Crystal record: Cs2TlH3F6 (C2/m)

This crystal was derived from CsHF2 (R-3m) by replacing 33.3% of the Cs by Tl in an ordered pattern.

Method
The geometry is from PBEsol (GPAW, 600 eV cutoff) under symmetry constraints. Single-point runs followed with the hybrid HSE06 (VASP). Values from the machine-learned potential SevenNet-0 follow a separate relaxation.

Computing times, on virtual CPUs of a shared Intel Xeon server
Method | k-points | One run
PBEsol (GPAW) | 5×5×5 | 3.5 min on 4 CPUs
r2SCAN (VASP) | 5×5×5 | not given
RS-DDH (VASP) | 3×3×3 | not given
HSE06 (VASP) | 3×3×3 | not given
SevenNet-0 | n/a | under 1 s on 1 CPU
One run is the wall time to compute the 12-atom cell from scratch, at fixed geometry with those k-points, plus any analysis of its bands, orbitals and charges, which differs between methods. One run of RS-DDH (VASP) leaves out the run for its permittivity. Semilocal runs correct the energies, forces and stresses of HSE06 (VASP) for a coarse k-mesh, and a single run's time leaves them out.

Spin-orbit coupling is left out of the properties listed below, though the crystal holds Tl. The HSE06 k-mesh is coarse, which can put its gap about 0.05 eV off.

Structure
The crystal is monoclinic (C2/m). Its primitive cell in extended XYZ format, in Å:
12
Lattice="2.2734 -1.3126 -4.971 -4.4416 2.5644 -4.907 6.7158 3.8782 -0.032" pbc="T T T"
H 2.185 1.159 -2.485
H 2.363 3.971 -7.424
H -2.221 1.282 -2.454
F 2.286 1.12 -3.627
F 2.447 3.903 -8.566
F -2.315 1.337 -3.595
F 2.101 1.227 -1.344
F 2.262 4.01 -6.283
F 0.147 -0.085 -6.283
Tl 0 0 0
Cs 0.035 2.564 -4.939
Cs 4.513 2.566 -4.971

Cs has 6 F at 2.97 to 2.98 Å; Tl has 6 F at 2.78 Å.

Properties
Band gap (eV): PBEsol gives 5.18, HSE06 gives 6.37
Formation energy (eV/atom): PBEsol gives −2.108, SevenNet-0 gives −2.106
Volume per atom (Å³): PBEsol gives 21.48, SevenNet-0 gives 22.95

In PBEsol the gap is direct in this ordered cell; the valence edge is mainly F p and Tl s; the conduction edge is mainly Tl p and F p. The hybrid RS-DDH in the program VASP disagrees on the band gap, giving 8.68 eV.

Stability
At 0 K, PBEsol finds almost no stiffness against one strain, though PBEsol in the program VASP finds no imaginary vibration at the zone centre.